Relaxed structures: NbSiC2

In NbSiC2, one Nb atom in 9 was replaced by Zr, In or Ta. All runs used one cell of 36 atoms, in which the atoms and the lattice relaxed.

Zr substituting for Nb in NbSiC2 (P3m1), 1 in 9, relaxed in PBEsol (Quantum ESPRESSO):
{"group": "R3m", "cell": {"a": 9.634, "c": 16.455}, "sites": [["C", "3a", 0, 0, 0.0864], ["C", "3a", 0, 0, 0.4249], ["C", "3a", 0, 0, 0.749], ["C", "9b", 0.2132, 0.4264, 0.2724], ["C", "9b", 0.2188, 0.1094, 0.2754], ["C", "9b", 0.2222, 0.4443, 0.6054], ["C", "18c", 0.0001, 0.3334, 0.0885], ["Nb", "3a", 0, 0, 0.2199], ["Nb", "3a", 0, 0, 0.8851], ["Nb", "18c", 0.0002, 0.3387, 0.5533], ["Si", "9b", 0.2202, 0.1101, 0.3915], ["Si", "9b", 0.2207, 0.4414, 0.3893], ["Si", "9b", 0.2221, 0.4443, 0.7233], ["Zr", "3a", 0, 0, 0.5622]]}

In substituting for Nb in NbSiC2 (P3m1), 1 in 9, relaxed in PBEsol (Quantum ESPRESSO):
{"group": "R3m", "cell": {"a": 9.587, "c": 16.604}, "sites": [["C", "3a", 0, 0, 0.0871], ["C", "3a", 0, 0, 0.4163], ["C", "3a", 0, 0, 0.7553], ["C", "9b", 0.2155, 0.4311, 0.2747], ["C", "9b", 0.2196, 0.1098, 0.2748], ["C", "9b", 0.2207, 0.4413, 0.6069], ["C", "18c", 0.0001, 0.3326, 0.423], ["In", "3a", 0, 0, 0.5485], ["Nb", "3a", 0, 0, 0.2193], ["Nb", "3a", 0, 0, 0.8878], ["Nb", "18c", 0.0042, 0.3344, 0.8868], ["Si", "9b", 0.2218, 0.4436, 0.7239], ["Si", "9b", 0.2219, 0.4438, 0.0555], ["Si", "9b", 0.2219, 0.4439, 0.3898]]}

Ta substituting for Nb in NbSiC2 (P3m1), 1 in 9, relaxed in PBEsol (Quantum ESPRESSO):
{"group": "R3m", "cell": {"a": 9.584, "c": 16.501}, "sites": [["C", "3a", 0, 0, 0.0884], ["C", "3a", 0, 0, 0.4236], ["C", "3a", 0, 0, 0.7545], ["C", "9b", 0.2212, 0.1106, 0.2739], ["C", "9b", 0.2218, 0.1109, 0.9401], ["C", "9b", 0.2219, 0.4438, 0.2727], ["C", "18c", 0.0002, 0.3334, 0.4218], ["Nb", "3a", 0, 0, 0.2198], ["Nb", "3a", 0, 0, 0.8862], ["Nb", "18c", 0.0005, 0.3345, 0.5534], ["Si", "9b", 0.2221, 0.111, 0.3905], ["Si", "9b", 0.2221, 0.4442, 0.3899], ["Si", "9b", 0.2222, 0.1111, 0.057], ["Ta", "3a", 0, 0, 0.554]]}
